Relaxed structures: ZnHgTe2

Biaxial strain was applied to ZnHgTe2 in the (11-20) plane. Positive strain is tensile. Indices refer to the conventional cell of the ordered crystal (P3m1). The atoms and the rest of the lattice relaxed, so that the only stress is the imposed one.

ZnHgTe2 (P3m1), relaxed in WC (SIESTA):
{"group": "P3m1", "cell": {"a": 4.484, "c": 14.67}, "sites": [["Hg", "1a", 0, 0, 0.7591], ["Hg", "1c", "2/3", "1/3", 0.4951], ["Te", "1a", 0, 0, 0.4234], ["Te", "1a", 0, 0, 0.9512], ["Te", "1c", "2/3", "1/3", 0.1879], ["Te", "1c", "2/3", "1/3", 0.6869], ["Zn", "1a", 0, 0, 0.2417], ["Zn", "1c", "2/3", "1/3", 0.0063]]}

ZnHgTe2 (P3m1), -3% biaxial strain in the (11-20) plane, relaxed in r2SCAN (our DFT code):
{"group": "Cm", "cell": {"a": 7.506, "b": 4.611, "c": 14.354, "beta": 90.0}, "sites": [["Hg", "2a", 0.1789, 0.5, 0.495], ["Hg", "2a", 0.482, 0.5, 0.7597], ["Te", "2a", 0.0162, 0, 0.9528], ["Te", "2a", 0.0204, 0, 0.4226], ["Te", "2a", 0.1405, 0.5, 0.6871], ["Te", "2a", 0.1562, 0.5, 0.1881], ["Zn", "2a", 0.177, 0.5, 0.0055], ["Zn", "2a", 0.4954, 0.5, 0.241]]}

ZnHgTe2 (P3m1), -3% biaxial strain in the (11-20) plane, relaxed in PBEsol (our DFT code):
{"group": "Cm", "cell": {"a": 7.445, "b": 4.576, "c": 14.222, "beta": 90.0}, "sites": [["Hg", "2a", 0.1771, 0.5, 0.4947], ["Hg", "2a", 0.4836, 0.5, 0.7597], ["Te", "2a", 0.0174, 0, 0.9532], ["Te", "2a", 0.0195, 0, 0.4227], ["Te", "2a", 0.1416, 0.5, 0.6873], ["Te", "2a", 0.155, 0.5, 0.1883], ["Zn", "2a", 0.1776, 0.5, 0.0052], ["Zn", "2a", 0.4948, 0.5, 0.2405]]}

ZnHgTe2 (P3m1), -3% biaxial strain in the (11-20) plane, relaxed in r2SCAN+SOC (our DFT code):
{"group": "Cm", "cell": {"a": 7.495, "b": 4.603, "c": 14.323, "beta": 90.0}, "sites": [["Hg", "2a", 0.1772, 0.5, 0.4951], ["Hg", "2a", 0.4838, 0.5, 0.7591], ["Te", "2a", 0.0159, 0, 0.9522], ["Te", "2a", 0.019, 0, 0.4234], ["Te", "2a", 0.1422, 0.5, 0.6873], ["Te", "2a", 0.1563, 0.5, 0.1882], ["Zn", "2a", 0.1766, 0.5, 0.0051], ["Zn", "2a", 0.4958, 0.5, 0.2413]]}

ZnHgTe2 (P3m1), -3% biaxial strain in the (11-20) plane, relaxed in HSE06 (VASP):
{"group": "Cm", "cell": {"a": 7.532, "b": 4.616, "c": 14.338, "beta": 90.0}, "sites": [["Hg", "2a", 0.1712, 0.5, 0.4945], ["Hg", "2a", 0.4927, 0.5, 0.7583], ["Te", "2a", 0.0131, 0, 0.9522], ["Te", "2a", 0.0135, 0, 0.4242], ["Te", "2a", 0.1504, 0.5, 0.6878], ["Te", "2a", 0.1563, 0.5, 0.1885], ["Zn", "2a", 0.1739, 0.5, 0.005], ["Zn", "2a", 0.4956, 0.5, 0.2413]]}

ZnHgTe2 (P3m1), -3% biaxial strain in the (11-20) plane, relaxed in WC (SIESTA):
{"group": "Cm", "cell": {"a": 7.533, "b": 4.643, "c": 14.23, "beta": 90.0}, "sites": [["Hg", "2a", 0.1777, 0.5, 0.4935], ["Hg", "2a", 0.4792, 0.5, 0.7583], ["Te", "2a", 0.0204, 0, 0.4244], ["Te", "2a", 0.0237, 0, 0.9531], ["Te", "2a", 0.1372, 0.5, 0.6882], ["Te", "2a", 0.1523, 0.5, 0.1894], ["Zn", "2a", 0.1837, 0.5, 0.0049], ["Zn", "2a", 0.4926, 0.5, 0.2398]]}

ZnHgTe2 (P3m1), -1.5% biaxial strain in the (11-20) plane, relaxed in r2SCAN (our DFT code):
{"group": "Cm", "cell": {"a": 7.622, "b": 4.533, "c": 14.576, "beta": 90.0}, "sites": [["Hg", "2a", 0.169, 0.5, 0.4953], ["Hg", "2a", 0.4963, 0.5, 0.7603], ["Te", "2a", 0.006, 0, 0.9523], ["Te", "2a", 0.0068, 0, 0.4219], ["Te", "2a", 0.1585, 0.5, 0.6866], ["Te", "2a", 0.162, 0.5, 0.1874], ["Zn", "2a", 0.1699, 0.5, 0.0062], ["Zn", "2a", 0.4981, 0.5, 0.2416]]}

ZnHgTe2 (P3m1), -1.5% biaxial strain in the (11-20) plane, relaxed in PBEsol (our DFT code):
{"group": "Cm", "cell": {"a": 7.56, "b": 4.5, "c": 14.442, "beta": 90.0}, "sites": [["Hg", "2a", 0.168, 0.5, 0.4952], ["Hg", "2a", 0.4977, 0.5, 0.7602], ["Te", "2a", 0.0061, 0, 0.9525], ["Te", "2a", 0.0062, 0, 0.4221], ["Te", "2a", 0.1593, 0.5, 0.6868], ["Te", "2a", 0.1616, 0.5, 0.1877], ["Zn", "2a", 0.1697, 0.5, 0.006], ["Zn", "2a", 0.498, 0.5, 0.2412]]}

ZnHgTe2 (P3m1), -1.5% biaxial strain in the (11-20) plane, relaxed in r2SCAN+SOC (our DFT code):
{"group": "Cm", "cell": {"a": 7.611, "b": 4.527, "c": 14.544, "beta": 90.0}, "sites": [["Hg", "2a", 0.1687, 0.5, 0.4956], ["Hg", "2a", 0.4967, 0.5, 0.7597], ["Te", "2a", 0.0058, 0, 0.9516], ["Te", "2a", 0.0065, 0, 0.4228], ["Te", "2a", 0.1589, 0.5, 0.6867], ["Te", "2a", 0.1621, 0.5, 0.1875], ["Zn", "2a", 0.1697, 0.5, 0.0058], ["Zn", "2a", 0.4983, 0.5, 0.242]]}

ZnHgTe2 (P3m1), -1.5% biaxial strain in the (11-20) plane, relaxed in HSE06 (VASP):
{"group": "Cm", "cell": {"a": 7.648, "b": 4.545, "c": 14.56, "beta": 90.0}, "sites": [["Hg", "2a", 0.1672, 0.5, 0.4952], ["Hg", "2a", 0.4987, 0.5, 0.7588], ["Te", "2a", 0.0051, 0, 0.4237], ["Te", "2a", 0.0057, 0, 0.9513], ["Te", "2a", 0.1608, 0.5, 0.6871], ["Te", "2a", 0.1618, 0.5, 0.1878], ["Zn", "2a", 0.1697, 0.5, 0.0057], ["Zn", "2a", 0.4978, 0.5, 0.2421]]}

ZnHgTe2 (P3m1), -1.5% biaxial strain in the (11-20) plane, relaxed in WC (SIESTA):
{"group": "Cm", "cell": {"a": 7.649, "b": 4.559, "c": 14.451, "beta": 90.0}, "sites": [["Hg", "2a", 0.1687, 0.5, 0.4941], ["Hg", "2a", 0.4953, 0.5, 0.7585], ["Te", "2a", 0.0069, 0, 0.4239], ["Te", "2a", 0.0084, 0, 0.9524], ["Te", "2a", 0.1574, 0.5, 0.6876], ["Te", "2a", 0.1607, 0.5, 0.1888], ["Zn", "2a", 0.1718, 0.5, 0.0057], ["Zn", "2a", 0.4974, 0.5, 0.2407]]}

ZnHgTe2 (P3m1), +1.5% biaxial strain in the (11-20) plane, relaxed in r2SCAN (our DFT code):
{"group": "Cm", "cell": {"a": 7.854, "b": 4.411, "c": 15.02, "beta": 90.0}, "sites": [["Hg", "2a", 0.3332, 0, 0.5034], ["Hg", "2a", 0.4993, 0.5, 0.2386], ["Te", "2a", 0.004, 0, 0.5792], ["Te", "2a", 0.0041, 0, 0.0491], ["Te", "2a", 0.3285, 0, 0.3146], ["Te", "2a", 0.3301, 0, 0.8138], ["Zn", "2a", 0.3352, 0, 0.9925], ["Zn", "2a", 0.4989, 0.5, 0.757]]}

ZnHgTe2 (P3m1), +1.5% biaxial strain in the (11-20) plane, relaxed in PBEsol (our DFT code):
{"group": "Cm", "cell": {"a": 7.79, "b": 4.371, "c": 14.882, "beta": 90.0}, "sites": [["Hg", "2a", 0.0002, 0, 0.2387], ["Hg", "2a", 0.3326, 0, 0.5033], ["Te", "2a", 0.0037, 0, 0.5788], ["Te", "2a", 0.004, 0, 0.0493], ["Te", "2a", 0.3289, 0, 0.3145], ["Te", "2a", 0.3299, 0, 0.8137], ["Zn", "2a", 0.3348, 0, 0.9928], ["Zn", "2a", 0.4991, 0.5, 0.7572]]}

ZnHgTe2 (P3m1), +1.5% biaxial strain in the (11-20) plane, relaxed in r2SCAN+SOC (our DFT code):
{"group": "Cm", "cell": {"a": 7.843, "b": 4.405, "c": 14.987, "beta": 90.0}, "sites": [["Hg", "2a", 0.3328, 0, 0.5031], ["Hg", "2a", 0.4996, 0.5, 0.2391], ["Te", "2a", 0.0038, 0, 0.5783], ["Te", "2a", 0.004, 0, 0.0498], ["Te", "2a", 0.3287, 0, 0.3145], ["Te", "2a", 0.3302, 0, 0.8138], ["Zn", "2a", 0.3351, 0, 0.993], ["Zn", "2a", 0.4991, 0.5, 0.7567]]}

ZnHgTe2 (P3m1), +1.5% biaxial strain in the (11-20) plane, relaxed in HSE06 (VASP):
{"group": "Cm", "cell": {"a": 7.881, "b": 4.428, "c": 15.003, "beta": 90.0}, "sites": [["Hg", "2a", 0, 0, 0.2402], ["Hg", "2a", 0.3327, 0, 0.5034], ["Te", "2a", 0.0034, 0, 0.5771], ["Te", "2a", 0.0038, 0, 0.0504], ["Te", "2a", 0.3293, 0, 0.3141], ["Te", "2a", 0.3301, 0, 0.8135], ["Zn", "2a", 0.335, 0, 0.9933], ["Zn", "2a", 0.499, 0.5, 0.7564]]}

ZnHgTe2 (P3m1), +1.5% biaxial strain in the (11-20) plane, relaxed in WC (SIESTA):
{"group": "Cm", "cell": {"a": 7.882, "b": 4.416, "c": 14.891, "beta": 90.0}, "sites": [["Hg", "2a", 0.3325, 0, 0.504], ["Hg", "2a", 0.4999, 0.5, 0.2404], ["Te", "2a", 0.004, 0, 0.5769], ["Te", "2a", 0.0054, 0, 0.0499], ["Te", "2a", 0.3283, 0, 0.3139], ["Te", "2a", 0.3289, 0, 0.8128], ["Zn", "2a", 0.3359, 0, 0.993], ["Zn", "2a", 0.4986, 0.5, 0.7574]]}

ZnHgTe2 (P3m1), +3% biaxial strain in the (11-20) plane, relaxed in r2SCAN (our DFT code):
{"group": "Cm", "cell": {"a": 7.97, "b": 4.361, "c": 15.242, "beta": 90.0}, "sites": [["Hg", "2a", 0.3317, 0, 0.5029], ["Hg", "2a", 0.4999, 0.5, 0.2382], ["Te", "2a", 0.0065, 0, 0.5796], ["Te", "2a", 0.0071, 0, 0.0497], ["Te", "2a", 0.3251, 0, 0.3151], ["Te", "2a", 0.3279, 0, 0.8143], ["Zn", "2a", 0.3367, 0, 0.992], ["Zn", "2a", 0.4983, 0.5, 0.7565]]}

ZnHgTe2 (P3m1), +3% biaxial strain in the (11-20) plane, relaxed in PBEsol (our DFT code):
{"group": "Cm", "cell": {"a": 7.905, "b": 4.32, "c": 15.102, "beta": 90.0}, "sites": [["Hg", "2a", 0.0005, 0, 0.2384], ["Hg", "2a", 0.3314, 0, 0.5028], ["Te", "2a", 0.0065, 0, 0.5791], ["Te", "2a", 0.0072, 0, 0.05], ["Te", "2a", 0.3254, 0, 0.315], ["Te", "2a", 0.3276, 0, 0.8142], ["Zn", "2a", 0.3361, 0, 0.9923], ["Zn", "2a", 0.4987, 0.5, 0.7565]]}

ZnHgTe2 (P3m1), +3% biaxial strain in the (11-20) plane, relaxed in r2SCAN+SOC (our DFT code):
{"group": "Cm", "cell": {"a": 7.958, "b": 4.356, "c": 15.209, "beta": 90.0}, "sites": [["Hg", "2a", 0.0001, 0, 0.2387], ["Hg", "2a", 0.3316, 0, 0.5026], ["Te", "2a", 0.0063, 0, 0.5786], ["Te", "2a", 0.007, 0, 0.0504], ["Te", "2a", 0.3254, 0, 0.315], ["Te", "2a", 0.3279, 0, 0.8142], ["Zn", "2a", 0.3365, 0, 0.9925], ["Zn", "2a", 0.4985, 0.5, 0.7562]]}

ZnHgTe2 (P3m1), +3% biaxial strain in the (11-20) plane, relaxed in HSE06 (VASP):
{"group": "Cm", "cell": {"a": 7.998, "b": 4.384, "c": 15.225, "beta": 90.0}, "sites": [["Hg", "2a", 0.3322, 0, 0.5031], ["Hg", "2a", 0.4994, 0.5, 0.2403], ["Te", "2a", 0.0064, 0, 0.5771], ["Te", "2a", 0.0064, 0, 0.051], ["Te", "2a", 0.3257, 0, 0.3144], ["Te", "2a", 0.3282, 0, 0.8138], ["Zn", "2a", 0.3363, 0, 0.9929], ["Zn", "2a", 0.4986, 0.5, 0.7556]]}

ZnHgTe2 (P3m1), +3% biaxial strain in the (11-20) plane, relaxed in WC (SIESTA):
{"group": "Cm", "cell": {"a": 7.999, "b": 4.354, "c": 15.111, "beta": 90.0}, "sites": [["Hg", "2a", 0.0013, 0, 0.2401], ["Hg", "2a", 0.3303, 0, 0.5034], ["Te", "2a", 0.0063, 0, 0.5772], ["Te", "2a", 0.0082, 0, 0.0507], ["Te", "2a", 0.3253, 0, 0.3144], ["Te", "2a", 0.3268, 0, 0.8134], ["Zn", "2a", 0.3362, 0, 0.9925], ["Zn", "2a", 0.4989, 0.5, 0.7565]]}

ZnHgTe2 (P3m1), +3% biaxial strain in the (11-20) plane, other dimensions held, relaxed in r2SCAN (our DFT code):
{"group": "Cm", "cell": {"a": 7.97, "b": 4.467, "c": 15.242, "beta": 90.0}, "sites": [["Hg", "2a", 0.3329, 0, 0.5038], ["Hg", "2a", 0.4993, 0.5, 0.2395], ["Te", "2a", 0.0038, 0, 0.5785], ["Te", "2a", 0.004, 0, 0.0495], ["Te", "2a", 0.3285, 0, 0.3145], ["Te", "2a", 0.3304, 0, 0.8137], ["Zn", "2a", 0.3358, 0, 0.9924], ["Zn", "2a", 0.4987, 0.5, 0.7565]]}

ZnHgTe2 (P3m1), +3% biaxial strain in the (11-20) plane, other dimensions held, relaxed in PBEsol (our DFT code):
{"group": "Cm", "cell": {"a": 7.905, "b": 4.431, "c": 15.102, "beta": 90.0}, "sites": [["Hg", "2a", 0.0001, 0, 0.2397], ["Hg", "2a", 0.3323, 0, 0.5036], ["Te", "2a", 0.0034, 0, 0.578], ["Te", "2a", 0.0039, 0, 0.0498], ["Te", "2a", 0.3289, 0, 0.3144], ["Te", "2a", 0.3304, 0, 0.8136], ["Zn", "2a", 0.3353, 0, 0.9927], ["Zn", "2a", 0.499, 0.5, 0.7565]]}

ZnHgTe2 (P3m1), +3% biaxial strain in the (11-20) plane, other dimensions held, relaxed in r2SCAN+SOC (our DFT code):
{"group": "Cm", "cell": {"a": 7.958, "b": 4.461, "c": 15.209, "beta": 90.0}, "sites": [["Hg", "2a", 0.3326, 0, 0.5035], ["Hg", "2a", 0.4997, 0.5, 0.2399], ["Te", "2a", 0.0036, 0, 0.5776], ["Te", "2a", 0.004, 0, 0.0502], ["Te", "2a", 0.3287, 0, 0.3144], ["Te", "2a", 0.3304, 0, 0.8136], ["Zn", "2a", 0.3356, 0, 0.9928], ["Zn", "2a", 0.4988, 0.5, 0.7562]]}

ZnHgTe2 (P3m1), +3% biaxial strain in the (11-20) plane, other dimensions held, relaxed in HSE06 (VASP):
{"group": "Cm", "cell": {"a": 7.998, "b": 4.483, "c": 15.225, "beta": 90.0}, "sites": [["Hg", "2a", 0.3331, 0, 0.5038], ["Hg", "2a", 0.4994, 0.5, 0.2411], ["Te", "2a", 0.0035, 0, 0.0508], ["Te", "2a", 0.0038, 0, 0.5764], ["Te", "2a", 0.3289, 0, 0.3139], ["Te", "2a", 0.3305, 0, 0.8133], ["Zn", "2a", 0.3352, 0, 0.9932], ["Zn", "2a", 0.499, 0.5, 0.7557]]}

ZnHgTe2 (P3m1), +3% biaxial strain in the (11-20) plane, other dimensions held, relaxed in WC (SIESTA):
{"group": "Cm", "cell": {"a": 7.999, "b": 4.484, "c": 15.111, "beta": 90.0}, "sites": [["Hg", "2a", 0.0002, 0, 0.2414], ["Hg", "2a", 0.3321, 0, 0.5042], ["Te", "2a", 0.0033, 0, 0.5758], ["Te", "2a", 0.0045, 0, 0.0507], ["Te", "2a", 0.3289, 0, 0.3137], ["Te", "2a", 0.3298, 0, 0.8128], ["Zn", "2a", 0.3355, 0, 0.9932], ["Zn", "2a", 0.499, 0.5, 0.7565]]}
